Trigonal In2Ga4P3Bi3 from first principles

In2Ga4P3Bi3 was built from In2Ga4P3As3 (P3m1; itself made from GaAs by substitution) by replacing As by Bi.

Method
The geometry is from r2SCAN (our DFT code, 500 eV cutoff) under symmetry constraints. Values from PBEsol (our DFT code) and the machine-learned potential PET-OMat-S follow a separate relaxation.

Computing times, on virtual CPUs of a shared AMD EPYC server
Method | k-points | One run
r2SCAN (our DFT code) | 9×9×2 | 1.9 min on 1 CPU
PBEsol (our DFT code) | 9×9×2 | 74 s on 1 CPU
SCAN+rVV10 (VASP) | 9×9×2 | not given
HSE06 (our DFT code) | 9×9×2 | 2.2 min on 8 CPUs
PET-OMat-S | n/a | under 1 s on 1 CPU
One run is the wall time to compute the 12-atom cell from scratch, at fixed geometry with those k-points, plus any analysis of its bands, orbitals and charges, which differs between methods.

The formation energy's elemental references include orthorhombic P. The density of states is a broadened average over interpolated bands, and can be 20% or more from the value at the Fermi level itself.

Properties
Property | Method and value
Formation energy (eV/atom) | r2SCAN gives −0.118, PBEsol gives −0.020, PET-OMat-S gives −0.038
Volume per atom (Å³) | r2SCAN gives 27.76, PBEsol gives 27.42, PET-OMat-S gives 28.83
Bulk modulus (GPa) | PBEsol gives 52, PET-OMat-S gives 43
Density of states within 0.4 eV of E_F (states/eV per atom) | r2SCAN gives 0.12, PBEsol gives 0.16
Shear modulus (GPa) | PBEsol gives 22, PET-OMat-S gives 19
Debye temperature from elasticity (K) | PBEsol gives 206, PET-OMat-S gives 194

It has no band gap in r2SCAN.

Stability
At 0 K, r2SCAN finds a vibration that is very soft or unstable, though PBEsol finds no imaginary vibration at the zone centre.

Structure
The crystal is trigonal (P3m1). Its primitive cell in POSCAR format:
In2Ga4P3Bi3
1.0
4.2589 0 0
-2.1295 3.6883 0
0 0 21.2062
P Ga Bi In
3 4 3 2
Direct
0 0 0.1203
0 0 0.6419
0.3333 0.6667 0.7846
0 0 0.009
0.3333 0.6667 0.1492
0.6667 0.3333 0.3287
0.3333 0.6667 0.673
0.3333 0.6667 0.2802
0.6667 0.3333 0.4573
0.6667 0.3333 0.9602
0 0 0.5223
0.6667 0.3333 0.8233